Relaxed structures: GaNbO4

Shear strain was applied to GaNbO4 between [100] and [010]. The strain is the decrease of the right angle between them, in hundredths of a radian. Indices refer to the conventional cell of the ordered crystal (Pmc21). Only the atoms relaxed in the strained cells.

GaNbO4 (Pmc21), relaxed in PBEsol (VASP):
{"group": "Pmc2_1", "cell": {"a": 3.513, "b": 9.7, "c": 5.643}, "sites": [["Ga", "2a", 0, 0.0767, 0.9873], ["Nb", "2b", 0.5, 0.3736, 0.9864], ["O", "2a", 0, 0.0694, 0.3011], ["O", "2a", 0, 0.3514, 0.1061], ["O", "2b", 0.5, 0.1775, 0.9234], ["O", "2b", 0.5, 0.4544, 0.6958]]}

GaNbO4 (Pmc21), +0.75% shear strain between [100] and [010], relaxed in PBEsol (VASP):
{"group": "P2_1", "cell": {"a": 3.511, "b": 5.649, "c": 9.708, "beta": 90.43}, "sites": [["Ga", "2a", 0.0041, 0.985, 0.9232], ["Nb", "2a", 0.4993, 0.488, 0.3734], ["O", "2a", 0.0002, 0.1075, 0.6492], ["O", "2a", 0.0004, 0.7985, 0.069], ["O", "2a", 0.4964, 0.1988, 0.4554], ["O", "2a", 0.4993, 0.4222, 0.1778]]}

GaNbO4 (Pmc21), +1.5% shear strain between [100] and [010], relaxed in PBEsol (VASP):
{"group": "P2_1", "cell": {"a": 3.511, "b": 5.649, "c": 9.708, "beta": 90.86}, "sites": [["Ga", "2a", 0.008, 0.9848, 0.9232], ["Nb", "2a", 0.4986, 0.4881, 0.3734], ["O", "2a", 0.0003, 0.1077, 0.6493], ["O", "2a", 0.0008, 0.7983, 0.0689], ["O", "2a", 0.4927, 0.199, 0.4554], ["O", "2a", 0.4987, 0.4221, 0.1778]]}

GaNbO4 (Pmc21), +2.25% shear strain between [100] and [010], relaxed in PBEsol (VASP):
{"group": "P2_1", "cell": {"a": 3.512, "b": 5.649, "c": 9.709, "beta": 91.29}, "sites": [["Ga", "2a", 0.0113, 0.9846, 0.9232], ["Nb", "2a", 0.498, 0.4883, 0.3734], ["O", "2a", 0.0003, 0.1079, 0.6493], ["O", "2a", 0.0014, 0.7981, 0.0689], ["O", "2a", 0.4888, 0.1992, 0.4555], ["O", "2a", 0.4984, 0.422, 0.1778]]}
